Relaxed structures: Fe3Ge

Superlattices of Fe3Ge and Mn3Ge were built with (110) interfaces. Each has n planes of Fe and then n of Mn, and n was varied. Each stands free: its atoms and lattice relaxed, so the two kinds of layer share one in-plane lattice. The two pure crystals are given unstrained, in the same structure.

Fe3Ge (Fm-3m), spin-polarized, relaxed in PBEsol (Quantum ESPRESSO):
{"group": "Fm-3m", "cell": {"a": 5.636}, "sites": [["Fe", "4a", 0, 0, 0], ["Fe", "8c", 0.25, 0.25, 0.25], ["Ge", "4b", 0, 0, 0.5]]}
